Relaxed structures: MgHg3SeTe3

Biaxial strain was applied to MgHg3SeTe3 in the (0001) plane. Positive strain is tensile. Indices refer to the conventional cell of the ordered crystal (R3m). The atoms and the rest of the lattice relaxed, so that the only stress is the imposed one.

MgHg3SeTe3 (R3m), relaxed in r2SCAN+D3(BJ)-ATM (our DFT code):
{"group": "R3m", "cell": {"a": 4.551, "c": 44.265}, "sites": [["Hg", "3a", 0, 0, 0.0001], ["Hg", "3a", 0, 0, 0.4974], ["Hg", "3a", 0, 0, 0.7536], ["Mg", "3a", 0, 0, 0.2495], ["Se", "3a", 0, 0, 0.4372], ["Te", "3a", 0, 0, 0.1865], ["Te", "3a", 0, 0, 0.6895], ["Te", "3a", 0, 0, 0.9361]]}

MgHg3SeTe3 (R3m), relaxed in HSE06 (our DFT code):
{"group": "R3m", "cell": {"a": 4.564, "c": 44.465}, "sites": [["Hg", "3a", 0, 0, 0.0002], ["Hg", "3a", 0, 0, 0.4976], ["Hg", "3a", 0, 0, 0.7531], ["Mg", "3a", 0, 0, 0.2494], ["Se", "3a", 0, 0, 0.4374], ["Te", "3a", 0, 0, 0.1865], ["Te", "3a", 0, 0, 0.6893], ["Te", "3a", 0, 0, 0.9365]]}

MgHg3SeTe3 (R3m), relaxed in HISS (our DFT code):
{"group": "R3m", "cell": {"a": 4.536, "c": 44.226}, "sites": [["Hg", "3a", 0, 0, 0.2468], ["Hg", "3a", 0, 0, 0.5026], ["Hg", "3a", 0, 0, 0.9996], ["Mg", "3a", 0, 0, 0.7506], ["Se", "3a", 0, 0, 0.5628], ["Te", "3a", 0, 0, 0.0632], ["Te", "3a", 0, 0, 0.3106], ["Te", "3a", 0, 0, 0.8138]]}

MgHg3SeTe3 (R3m), -1.6% biaxial strain in the (0001) plane, relaxed in r2SCAN (our DFT code):
{"group": "R3m", "cell": {"a": 4.499, "c": 45.095}, "sites": [["Hg", "3a", 0, 0, 0.0004], ["Hg", "3a", 0, 0, 0.247], ["Hg", "3a", 0, 0, 0.5032], ["Mg", "3a", 0, 0, 0.7509], ["Se", "3a", 0, 0, 0.5623], ["Te", "3a", 0, 0, 0.0632], ["Te", "3a", 0, 0, 0.3101], ["Te", "3a", 0, 0, 0.813]]}

MgHg3SeTe3 (R3m), -1.6% biaxial strain in the (0001) plane, relaxed in PBEsol (our DFT code):
{"group": "R3m", "cell": {"a": 4.461, "c": 44.806}, "sites": [["Hg", "3a", 0, 0, 0.0002], ["Hg", "3a", 0, 0, 0.2469], ["Hg", "3a", 0, 0, 0.5035], ["Mg", "3a", 0, 0, 0.751], ["Se", "3a", 0, 0, 0.5624], ["Te", "3a", 0, 0, 0.0627], ["Te", "3a", 0, 0, 0.3099], ["Te", "3a", 0, 0, 0.8133]]}

MgHg3SeTe3 (R3m), -1.6% biaxial strain in the (0001) plane, relaxed in SOGGA (VASP):
{"group": "R3m", "cell": {"a": 4.447, "c": 44.7}, "sites": [["Hg", "3a", 0, 0, 0.0001], ["Hg", "3a", 0, 0, 0.247], ["Hg", "3a", 0, 0, 0.5036], ["Mg", "3a", 0, 0, 0.7511], ["Se", "3a", 0, 0, 0.5625], ["Te", "3a", 0, 0, 0.0626], ["Te", "3a", 0, 0, 0.3098], ["Te", "3a", 0, 0, 0.8134]]}

MgHg3SeTe3 (R3m), -1.6% biaxial strain in the (0001) plane, relaxed in r2SCAN+D3(BJ)-ATM (our DFT code):
{"group": "R3m", "cell": {"a": 4.478, "c": 44.896}, "sites": [["Hg", "3a", 0, 0, 0.4967], ["Hg", "3a", 0, 0, 0.753], ["Hg", "3a", 0, 0, 0.9995], ["Mg", "3a", 0, 0, 0.2491], ["Se", "3a", 0, 0, 0.4377], ["Te", "3a", 0, 0, 0.1871], ["Te", "3a", 0, 0, 0.69], ["Te", "3a", 0, 0, 0.9368]]}

MgHg3SeTe3 (R3m), -1.6% biaxial strain in the (0001) plane, relaxed in HSE06 (our DFT code):
{"group": "R3m", "cell": {"a": 4.491, "c": 45.048}, "sites": [["Hg", "3a", 0, 0, 0.4969], ["Hg", "3a", 0, 0, 0.7527], ["Hg", "3a", 0, 0, 0.9997], ["Mg", "3a", 0, 0, 0.2491], ["Se", "3a", 0, 0, 0.4378], ["Te", "3a", 0, 0, 0.187], ["Te", "3a", 0, 0, 0.6898], ["Te", "3a", 0, 0, 0.937]]}

MgHg3SeTe3 (R3m), -1.6% biaxial strain in the (0001) plane, relaxed in HISS (our DFT code):
{"group": "R3m", "cell": {"a": 4.464, "c": 44.804}, "sites": [["Hg", "3a", 0, 0, 0.0001], ["Hg", "3a", 0, 0, 0.2473], ["Hg", "3a", 0, 0, 0.5032], ["Mg", "3a", 0, 0, 0.751], ["Se", "3a", 0, 0, 0.5623], ["Te", "3a", 0, 0, 0.0626], ["Te", "3a", 0, 0, 0.3101], ["Te", "3a", 0, 0, 0.8133]]}

MgHg3SeTe3 (R3m), -0.8% biaxial strain in the (0001) plane, relaxed in r2SCAN (our DFT code):
{"group": "R3m", "cell": {"a": 4.536, "c": 44.787}, "sites": [["Hg", "3a", 0, 0, 0.0001], ["Hg", "3a", 0, 0, 0.2467], ["Hg", "3a", 0, 0, 0.5029], ["Mg", "3a", 0, 0, 0.7507], ["Se", "3a", 0, 0, 0.5625], ["Te", "3a", 0, 0, 0.0635], ["Te", "3a", 0, 0, 0.3103], ["Te", "3a", 0, 0, 0.8133]]}

MgHg3SeTe3 (R3m), -0.8% biaxial strain in the (0001) plane, relaxed in PBEsol (our DFT code):
{"group": "R3m", "cell": {"a": 4.497, "c": 44.492}, "sites": [["Hg", "3a", 0, 0, 0.2466], ["Hg", "3a", 0, 0, 0.5032], ["Hg", "3a", 0, 0, 0.9999], ["Mg", "3a", 0, 0, 0.7508], ["Se", "3a", 0, 0, 0.5627], ["Te", "3a", 0, 0, 0.0631], ["Te", "3a", 0, 0, 0.3101], ["Te", "3a", 0, 0, 0.8136]]}

MgHg3SeTe3 (R3m), -0.8% biaxial strain in the (0001) plane, relaxed in SOGGA (VASP):
{"group": "R3m", "cell": {"a": 4.483, "c": 44.378}, "sites": [["Hg", "3a", 0, 0, 0.0002], ["Hg", "3a", 0, 0, 0.4968], ["Hg", "3a", 0, 0, 0.7533], ["Mg", "3a", 0, 0, 0.2491], ["Se", "3a", 0, 0, 0.4373], ["Te", "3a", 0, 0, 0.1863], ["Te", "3a", 0, 0, 0.6899], ["Te", "3a", 0, 0, 0.9371]]}

MgHg3SeTe3 (R3m), -0.8% biaxial strain in the (0001) plane, relaxed in r2SCAN+D3(BJ)-ATM (our DFT code):
{"group": "R3m", "cell": {"a": 4.515, "c": 44.578}, "sites": [["Hg", "3a", 0, 0, 0.0002], ["Hg", "3a", 0, 0, 0.2467], ["Hg", "3a", 0, 0, 0.5029], ["Mg", "3a", 0, 0, 0.7507], ["Se", "3a", 0, 0, 0.5626], ["Te", "3a", 0, 0, 0.0635], ["Te", "3a", 0, 0, 0.3103], ["Te", "3a", 0, 0, 0.8132]]}

MgHg3SeTe3 (R3m), -0.8% biaxial strain in the (0001) plane, relaxed in HSE06 (our DFT code):
{"group": "R3m", "cell": {"a": 4.528, "c": 44.752}, "sites": [["Hg", "3a", 0, 0, 0], ["Hg", "3a", 0, 0, 0.2471], ["Hg", "3a", 0, 0, 0.5027], ["Mg", "3a", 0, 0, 0.7507], ["Se", "3a", 0, 0, 0.5624], ["Te", "3a", 0, 0, 0.0632], ["Te", "3a", 0, 0, 0.3104], ["Te", "3a", 0, 0, 0.8133]]}

MgHg3SeTe3 (R3m), -0.8% biaxial strain in the (0001) plane, relaxed in HISS (our DFT code):
{"group": "R3m", "cell": {"a": 4.5, "c": 44.51}, "sites": [["Hg", "3a", 0, 0, 0.0002], ["Hg", "3a", 0, 0, 0.4971], ["Hg", "3a", 0, 0, 0.7529], ["Mg", "3a", 0, 0, 0.2492], ["Se", "3a", 0, 0, 0.4374], ["Te", "3a", 0, 0, 0.1864], ["Te", "3a", 0, 0, 0.6897], ["Te", "3a", 0, 0, 0.9371]]}

MgHg3SeTe3 (R3m), +0.8% biaxial strain in the (0001) plane, relaxed in r2SCAN (our DFT code):
{"group": "R3m", "cell": {"a": 4.609, "c": 44.192}, "sites": [["Hg", "3a", 0, 0, 0.0004], ["Hg", "3a", 0, 0, 0.4977], ["Hg", "3a", 0, 0, 0.7538], ["Mg", "3a", 0, 0, 0.2497], ["Se", "3a", 0, 0, 0.4371], ["Te", "3a", 0, 0, 0.1862], ["Te", "3a", 0, 0, 0.6892], ["Te", "3a", 0, 0, 0.9359]]}

MgHg3SeTe3 (R3m), +0.8% biaxial strain in the (0001) plane, relaxed in PBEsol (our DFT code):
{"group": "R3m", "cell": {"a": 4.57, "c": 43.876}, "sites": [["Hg", "3a", 0, 0, 0.2461], ["Hg", "3a", 0, 0, 0.5025], ["Hg", "3a", 0, 0, 0.9994], ["Mg", "3a", 0, 0, 0.7504], ["Se", "3a", 0, 0, 0.5631], ["Te", "3a", 0, 0, 0.0637], ["Te", "3a", 0, 0, 0.3107], ["Te", "3a", 0, 0, 0.8141]]}

MgHg3SeTe3 (R3m), +0.8% biaxial strain in the (0001) plane, relaxed in SOGGA (VASP):
{"group": "R3m", "cell": {"a": 4.555, "c": 43.738}, "sites": [["Hg", "3a", 0, 0, 0.0007], ["Hg", "3a", 0, 0, 0.4975], ["Hg", "3a", 0, 0, 0.7538], ["Mg", "3a", 0, 0, 0.2495], ["Se", "3a", 0, 0, 0.4369], ["Te", "3a", 0, 0, 0.1858], ["Te", "3a", 0, 0, 0.6893], ["Te", "3a", 0, 0, 0.9364]]}

MgHg3SeTe3 (R3m), +0.8% biaxial strain in the (0001) plane, relaxed in r2SCAN+D3(BJ)-ATM (our DFT code):
{"group": "R3m", "cell": {"a": 4.587, "c": 43.958}, "sites": [["Hg", "3a", 0, 0, 0.0004], ["Hg", "3a", 0, 0, 0.4977], ["Hg", "3a", 0, 0, 0.7539], ["Mg", "3a", 0, 0, 0.2497], ["Se", "3a", 0, 0, 0.437], ["Te", "3a", 0, 0, 0.1862], ["Te", "3a", 0, 0, 0.6892], ["Te", "3a", 0, 0, 0.9358]]}

MgHg3SeTe3 (R3m), +0.8% biaxial strain in the (0001) plane, relaxed in HSE06 (our DFT code):
{"group": "R3m", "cell": {"a": 4.601, "c": 44.185}, "sites": [["Hg", "3a", 0, 0, 0.2466], ["Hg", "3a", 0, 0, 0.5022], ["Hg", "3a", 0, 0, 0.9995], ["Mg", "3a", 0, 0, 0.7504], ["Se", "3a", 0, 0, 0.5628], ["Te", "3a", 0, 0, 0.0638], ["Te", "3a", 0, 0, 0.3109], ["Te", "3a", 0, 0, 0.8137]]}

MgHg3SeTe3 (R3m), +0.8% biaxial strain in the (0001) plane, relaxed in HISS (our DFT code):
{"group": "R3m", "cell": {"a": 4.572, "c": 43.949}, "sites": [["Hg", "3a", 0, 0, 0.0007], ["Hg", "3a", 0, 0, 0.4977], ["Hg", "3a", 0, 0, 0.7534], ["Mg", "3a", 0, 0, 0.2496], ["Se", "3a", 0, 0, 0.437], ["Te", "3a", 0, 0, 0.186], ["Te", "3a", 0, 0, 0.6892], ["Te", "3a", 0, 0, 0.9365]]}

MgHg3SeTe3 (R3m), +1.6% biaxial strain in the (0001) plane, relaxed in r2SCAN (our DFT code):
{"group": "R3m", "cell": {"a": 4.645, "c": 43.905}, "sites": [["Hg", "3a", 0, 0, 0.0007], ["Hg", "3a", 0, 0, 0.498], ["Hg", "3a", 0, 0, 0.7541], ["Mg", "3a", 0, 0, 0.2499], ["Se", "3a", 0, 0, 0.4369], ["Te", "3a", 0, 0, 0.186], ["Te", "3a", 0, 0, 0.689], ["Te", "3a", 0, 0, 0.9356]]}

MgHg3SeTe3 (R3m), +1.6% biaxial strain in the (0001) plane, relaxed in PBEsol (our DFT code):
{"group": "R3m", "cell": {"a": 4.606, "c": 43.568}, "sites": [["Hg", "3a", 0, 0, 0.0009], ["Hg", "3a", 0, 0, 0.4979], ["Hg", "3a", 0, 0, 0.754], ["Mg", "3a", 0, 0, 0.2498], ["Se", "3a", 0, 0, 0.4368], ["Te", "3a", 0, 0, 0.1857], ["Te", "3a", 0, 0, 0.689], ["Te", "3a", 0, 0, 0.9359]]}

MgHg3SeTe3 (R3m), +1.6% biaxial strain in the (0001) plane, relaxed in SOGGA (VASP):
{"group": "R3m", "cell": {"a": 4.592, "c": 43.425}, "sites": [["Hg", "3a", 0, 0, 0.0009], ["Hg", "3a", 0, 0, 0.4979], ["Hg", "3a", 0, 0, 0.7541], ["Mg", "3a", 0, 0, 0.2498], ["Se", "3a", 0, 0, 0.4367], ["Te", "3a", 0, 0, 0.1856], ["Te", "3a", 0, 0, 0.689], ["Te", "3a", 0, 0, 0.936]]}

MgHg3SeTe3 (R3m), +1.6% biaxial strain in the (0001) plane, relaxed in r2SCAN+D3(BJ)-ATM (our DFT code):
{"group": "R3m", "cell": {"a": 4.624, "c": 43.657}, "sites": [["Hg", "3a", 0, 0, 0.0007], ["Hg", "3a", 0, 0, 0.498], ["Hg", "3a", 0, 0, 0.7542], ["Mg", "3a", 0, 0, 0.2499], ["Se", "3a", 0, 0, 0.4367], ["Te", "3a", 0, 0, 0.186], ["Te", "3a", 0, 0, 0.689], ["Te", "3a", 0, 0, 0.9355]]}

MgHg3SeTe3 (R3m), +1.6% biaxial strain in the (0001) plane, relaxed in HSE06 (our DFT code):
{"group": "R3m", "cell": {"a": 4.637, "c": 43.92}, "sites": [["Hg", "3a", 0, 0, 0.2464], ["Hg", "3a", 0, 0, 0.5019], ["Hg", "3a", 0, 0, 0.9993], ["Mg", "3a", 0, 0, 0.7502], ["Se", "3a", 0, 0, 0.563], ["Te", "3a", 0, 0, 0.0641], ["Te", "3a", 0, 0, 0.3111], ["Te", "3a", 0, 0, 0.8139]]}

MgHg3SeTe3 (R3m), +1.6% biaxial strain in the (0001) plane, relaxed in HISS (our DFT code):
{"group": "R3m", "cell": {"a": 4.609, "c": 43.695}, "sites": [["Hg", "3a", 0, 0, 0.0009], ["Hg", "3a", 0, 0, 0.4979], ["Hg", "3a", 0, 0, 0.7536], ["Mg", "3a", 0, 0, 0.2498], ["Se", "3a", 0, 0, 0.4369], ["Te", "3a", 0, 0, 0.1858], ["Te", "3a", 0, 0, 0.689], ["Te", "3a", 0, 0, 0.9362]]}

MgHg3SeTe3 (R3m), +1.6% biaxial strain in the (0001) plane, relaxed in LDA (SIESTA):
{"group": "R3m", "cell": {"a": 4.584, "c": 42.948}, "sites": [["Hg", "3a", 0, 0, 0.0011], ["Hg", "3a", 0, 0, 0.4981], ["Hg", "3a", 0, 0, 0.7548], ["Mg", "3a", 0, 0, 0.2497], ["Se", "3a", 0, 0, 0.4363], ["Te", "3a", 0, 0, 0.1851], ["Te", "3a", 0, 0, 0.6891], ["Te", "3a", 0, 0, 0.9357]]}

MgHg3SeTe3 (R3m), +1.6% biaxial strain in the (0001) plane, other dimensions held, relaxed in r2SCAN (our DFT code):
{"group": "R3m", "cell": {"a": 4.645, "c": 44.489}, "sites": [["Hg", "3a", 0, 0, 0.0005], ["Hg", "3a", 0, 0, 0.4977], ["Hg", "3a", 0, 0, 0.7537], ["Mg", "3a", 0, 0, 0.2497], ["Se", "3a", 0, 0, 0.4372], ["Te", "3a", 0, 0, 0.1862], ["Te", "3a", 0, 0, 0.6892], ["Te", "3a", 0, 0, 0.9359]]}

MgHg3SeTe3 (R3m), +1.6% biaxial strain in the (0001) plane, other dimensions held, relaxed in PBEsol (our DFT code):
{"group": "R3m", "cell": {"a": 4.606, "c": 44.185}, "sites": [["Hg", "3a", 0, 0, 0.0007], ["Hg", "3a", 0, 0, 0.4975], ["Hg", "3a", 0, 0, 0.7537], ["Mg", "3a", 0, 0, 0.2496], ["Se", "3a", 0, 0, 0.4371], ["Te", "3a", 0, 0, 0.1858], ["Te", "3a", 0, 0, 0.6893], ["Te", "3a", 0, 0, 0.9364]]}

MgHg3SeTe3 (R3m), +1.6% biaxial strain in the (0001) plane, other dimensions held, relaxed in SOGGA (VASP):
{"group": "R3m", "cell": {"a": 4.592, "c": 44.057}, "sites": [["Hg", "3a", 0, 0, 0.0008], ["Hg", "3a", 0, 0, 0.4975], ["Hg", "3a", 0, 0, 0.7537], ["Mg", "3a", 0, 0, 0.2495], ["Se", "3a", 0, 0, 0.437], ["Te", "3a", 0, 0, 0.1857], ["Te", "3a", 0, 0, 0.6893], ["Te", "3a", 0, 0, 0.9365]]}

MgHg3SeTe3 (R3m), +1.6% biaxial strain in the (0001) plane, other dimensions held, relaxed in r2SCAN+D3(BJ)-ATM (our DFT code):
{"group": "R3m", "cell": {"a": 4.624, "c": 44.264}, "sites": [["Hg", "3a", 0, 0, 0.0005], ["Hg", "3a", 0, 0, 0.4977], ["Hg", "3a", 0, 0, 0.7538], ["Mg", "3a", 0, 0, 0.2497], ["Se", "3a", 0, 0, 0.4371], ["Te", "3a", 0, 0, 0.1862], ["Te", "3a", 0, 0, 0.6892], ["Te", "3a", 0, 0, 0.9359]]}

MgHg3SeTe3 (R3m), +1.6% biaxial strain in the (0001) plane, other dimensions held, relaxed in HSE06 (our DFT code):
{"group": "R3m", "cell": {"a": 4.637, "c": 44.465}, "sites": [["Hg", "3a", 0, 0, 0.2467], ["Hg", "3a", 0, 0, 0.5022], ["Hg", "3a", 0, 0, 0.9995], ["Mg", "3a", 0, 0, 0.7504], ["Se", "3a", 0, 0, 0.5628], ["Te", "3a", 0, 0, 0.0637], ["Te", "3a", 0, 0, 0.311], ["Te", "3a", 0, 0, 0.8138]]}

MgHg3SeTe3 (R3m), +1.6% biaxial strain in the (0001) plane, other dimensions held, relaxed in HISS (our DFT code):
{"group": "R3m", "cell": {"a": 4.609, "c": 44.221}, "sites": [["Hg", "3a", 0, 0, 0.0007], ["Hg", "3a", 0, 0, 0.4977], ["Hg", "3a", 0, 0, 0.7533], ["Mg", "3a", 0, 0, 0.2496], ["Se", "3a", 0, 0, 0.4371], ["Te", "3a", 0, 0, 0.1859], ["Te", "3a", 0, 0, 0.6892], ["Te", "3a", 0, 0, 0.9366]]}
